Computed properties of Ba4Ge2SeS7 (P1)

Ba4Ge2SeS7 was derived from Ba2SiSe4 (P21/m) by replacing 87.5% of the Se by S in an ordered pattern, then replacing Si by Ge.

r2SCAN: meta-GGA DFT (our DFT code), gave the structure
HSE06: hybrid DFT (our DFT code), at the r2SCAN geometry
PBEsol: plane-wave DFT (our DFT code), relaxed for itself

Computing times, on virtual CPUs of a shared AMD EPYC server
Method | k-points | One run
r2SCAN (our DFT code) | 4×4×3 | 2.4 min on 1 CPU
PBEsol (our DFT code) | 4×4×3 | 82 s on 1 CPU
SCAN (VASP) | 4×4×3 | not given
RS-DDH (our DFT code) | 2×2×2 | 65 s on 1 CPU
HSE06 (our DFT code) | 3×3×2 | 86 s on 2 CPUs
One run is the wall time to compute the 14-atom cell from scratch, at fixed geometry with those k-points, plus any analysis of its bands, orbitals and charges, which differs between methods. One run of RS-DDH (our DFT code) leaves out the run for its permittivity. Semilocal runs correct the energies, forces and stresses of HSE06 (our DFT code) for a coarse k-mesh, and a single run's time leaves them out.

The formation energy's elemental references include the S8 molecule. The HSE06 k-mesh is coarse, which can put its gap about 0.05 eV off.

Band gap (eV): r2SCAN gives 2.66, HSE06 gives 3.26, PBEsol gives 2.01
Formation energy (eV/atom): r2SCAN gives −1.715, PBEsol gives −1.504
Volume per atom (Å³): r2SCAN gives 28.49, PBEsol gives 27.06
Bulk modulus (GPa): PBEsol gives 31
Mean electronic permittivity: r2SCAN gives 4.69, PBEsol gives 5.50
Shear modulus (GPa): PBEsol gives 16

In r2SCAN the gap is direct; the valence edge is mainly S p and Se p.

At 0 K, r2SCAN finds no imaginary vibration at the zone centre.

The crystal is triclinic (P1). Its primitive cell in POSCAR format:
Ba4Ge2SeS7
1.0
6.8022 0.02 0.0034
0.0204 6.9134 0.009
-2.9294 0.0028 8.4802
Ge S Se Ba
2 7 1 4
Direct
0.7897 0.2524 0.2121
0.2076 0.7511 0.7874
0.5804 0.2542 0.3567
0.4161 0.7462 0.6419
0.6355 0.2496 0.9514
0.365 0.7478 0.047
0.9978 0.5037 0.2717
0.9973 0.4996 0.7266
0.9984 0.0042 0.7266
0.0166 0.9875 0.2792
0.2097 0.2525 0.0405
0.7883 0.7471 0.9547
0.2923 0.2579 0.5804
0.7053 0.7462 0.4239